Relaxed structures: V3Al

Biaxial strain was applied to V3Al in the (001) plane. Positive strain is tensile. The atoms and the rest of the lattice relaxed, so that the only stress is the imposed one.

V3Al (Pm-3n), relaxed in BEEF-vdW (VASP) (doubtful: the cell's symmetry or starting geometry may have kept it from a lower structure):
{"group": "Pm-3n", "cell": {"a": 4.807}, "sites": [["Al", "2a", 0, 0, 0], ["V", "6c", 0, 0.5, 0.25]]}

V3Al (Pm-3n), +0.5% biaxial strain in the (001) plane, relaxed in r2SCAN (VASP):
{"group": "P4_2/mmc", "cell": {"a": 4.81, "c": 4.715}, "sites": [["Al", "2c", 0, 0.5, 0], ["V", "2e", 0, 0, 0.25], ["V", "4k", 0.2584, 0.5, 0.5]]}

V3Al (Pm-3n), +0.5% biaxial strain in the (001) plane, relaxed in PBEsol (Quantum ESPRESSO):
{"group": "P4_2/mmc", "cell": {"a": 4.775, "c": 4.678}, "sites": [["Al", "2c", 0, 0.5, 0], ["V", "2e", 0, 0, 0.25], ["V", "4k", 0.2605, 0.5, 0.5]]}

V3Al (Pm-3n), +0.5% biaxial strain in the (001) plane, relaxed in BEEF-vdW (VASP):
{"group": "P4_2/mmc", "cell": {"a": 4.831, "c": 4.749}, "sites": [["Al", "2c", 0, 0.5, 0], ["V", "2e", 0, 0, 0.25], ["V", "4k", 0.2571, 0.5, 0.5]]}

V3Al (Pm-3n), +1% biaxial strain in the (001) plane, relaxed in r2SCAN (VASP):
{"group": "P4_2/mmc", "cell": {"a": 4.834, "c": 4.686}, "sites": [["Al", "2c", 0, 0.5, 0], ["V", "2e", 0, 0, 0.25], ["V", "4k", 0.2613, 0.5, 0.5]]}

V3Al (Pm-3n), +1% biaxial strain in the (001) plane, relaxed in PBEsol (Quantum ESPRESSO):
{"group": "P4_2/mmc", "cell": {"a": 4.798, "c": 4.653}, "sites": [["Al", "2c", 0, 0.5, 0], ["V", "2e", 0, 0, 0.25], ["V", "4k", 0.2629, 0.5, 0.5]]}

V3Al (Pm-3n), +1% biaxial strain in the (001) plane, relaxed in BEEF-vdW (VASP):
{"group": "P4_2/mmc", "cell": {"a": 4.855, "c": 4.72}, "sites": [["Al", "2c", 0, 0.5, 0], ["V", "2e", 0, 0, 0.25], ["V", "4k", 0.2601, 0.5, 0.5]]}

V3Al (Pm-3n), +1.5% biaxial strain in the (001) plane, relaxed in r2SCAN (VASP):
{"group": "P4_2/mmc", "cell": {"a": 4.858, "c": 4.666}, "sites": [["Al", "2c", 0, 0.5, 0], ["V", "2e", 0, 0, 0.25], ["V", "4k", 0.2629, 0.5, 0.5]]}

V3Al (Pm-3n), +1.5% biaxial strain in the (001) plane, relaxed in PBEsol (Quantum ESPRESSO):
{"group": "P4_2/mmc", "cell": {"a": 4.822, "c": 4.636}, "sites": [["Al", "2c", 0, 0.5, 0], ["V", "2e", 0, 0, 0.25], ["V", "4k", 0.2644, 0.5, 0.5]]}

V3Al (Pm-3n), +1.5% biaxial strain in the (001) plane, relaxed in BEEF-vdW (VASP):
{"group": "P4_2/mmc", "cell": {"a": 4.879, "c": 4.7}, "sites": [["Al", "2c", 0, 0.5, 0], ["V", "2e", 0, 0, 0.25], ["V", "4k", 0.262, 0.5, 0.5]]}

V3Al (Pm-3n), +1.5% biaxial strain in the (001) plane, other dimensions held, relaxed in r2SCAN (VASP):
{"group": "P4_2/mmc", "cell": {"a": 4.858, "c": 4.786}, "sites": [["Al", "2c", 0, 0.5, 0], ["V", "2e", 0, 0, 0.25], ["V", "4k", 0.2567, 0.5, 0.5]]}

V3Al (Pm-3n), +1.5% biaxial strain in the (001) plane, other dimensions held, relaxed in PBEsol (Quantum ESPRESSO):
{"group": "P4_2/mmc", "cell": {"a": 4.822, "c": 4.751}, "sites": [["Al", "2c", 0, 0.5, 0], ["V", "2e", 0, 0, 0.25], ["V", "4k", 0.2596, 0.5, 0.5]]}

V3Al (Pm-3n), +1.5% biaxial strain in the (001) plane, other dimensions held, relaxed in BEEF-vdW (VASP):
{"group": "P4_2/mmc", "cell": {"a": 4.879, "c": 4.807}, "sites": [["Al", "2c", 0, 0.5, 0], ["V", "2e", 0, 0, 0.25], ["V", "4k", 0.2567, 0.5, 0.5]]}
